Trigonal Fe3Ni5 from first principles

The starting structure is that of Ni (Fm-3m), with 3/8 of the Ni replaced by Fe in one ordered arrangement.

Structure relaxed by PBEsol in our DFT code. Also run on that structure: mBEEF (VASP). Relaxed separately: the machine-learned potential PET-OMat-S and r2SCAN (our DFT code).

Computing times, on virtual CPUs of a shared AMD EPYC server
Method | k-points | One run
PBEsol (our DFT code) | 18×18×18 | 2 min on 4 CPUs
r2SCAN (our DFT code) | 18×18×18 | 2.3 min on 6 CPUs
mBEEF (VASP) | 18×18×18 | not given
PET-OMat-S | n/a | under 1 s on 1 CPU
PBEsol+DMFT (w2dynamics) | 16×16×16 | not given
One run is the wall time to compute the 8-atom cell from scratch, at fixed geometry with those k-points, plus any analysis of its bands, orbitals and charges, which differs between methods. DMFT's k-points and times are for primitive cells, which can have fewer atoms, and one run covers its bands and all the iterations of its loop.

mBEEF is a meta-GGA that was fitted to molecules, solids and adsorption together. The density of states is a broadened average over interpolated bands, and can be 20% or more from the value at the Fermi level itself. Bulk Fe3Ni5 was computed with parallel spins. At its relaxed geometry under PBEsol, the lower of two antiparallel starts ends within 15 meV per magnetic atom, so the true order is left open. The k-mesh alone can make changes of about 3% in the density of states, so its trend here is hardly resolved.

Property | PBEsol | PET-OMat-S | r2SCAN | mBEEF
Formation energy (eV/atom) | −0.008 | −0.015 | −0.014 | n/a
Spin moment per atom (μB) | 1.33 | n/a | 1.50 | 1.48
Volume per atom (Å³) | 10.67 | 11.10 | 11.03 | n/a
Bulk modulus (GPa) | 211 | 166 | n/a | n/a
Density of states at E_F (states/eV per atom) | 0.89 | n/a | 0.83 | 0.80
Shear modulus (GPa) | 98 | 79 | n/a | n/a

It has no band gap in PBEsol, and the states at the Fermi level are mainly Ni d and Fe d. Dynamical mean-field theory (PBEsol+DMFT in w2dynamics; U = 6.6 eV and J = 0.82 eV on Fe d; U = 8.5 eV and J = 0.93 eV on Ni d) describes the paramagnet at 600 K. Such results depend on U and J. The paramagnet is a bad metal, in which d electrons of Fe scatter too strongly to form quasiparticles, so it has no mass enhancement. It has unscreened d moments of up to 1.9 μB.

At 0 K, PBEsol finds no imaginary vibration at the zone centre.

The crystal is trigonal (R-3m). Its primitive cell in POSCAR format:
Fe3Ni5
1.0
1.2339 -2.1371 0
1.2339 2.1371 0
-1.2339 0.7124 16.1889
Fe Ni
3 5
Direct
0.7506 0.8753 0.6259
0.2494 0.1247 0.3741
0 0 0
0.5 0.25 0.75
0 0.5 0.5
0.5 0.75 0.25
0.7495 0.3748 0.1243
0.2505 0.6252 0.8757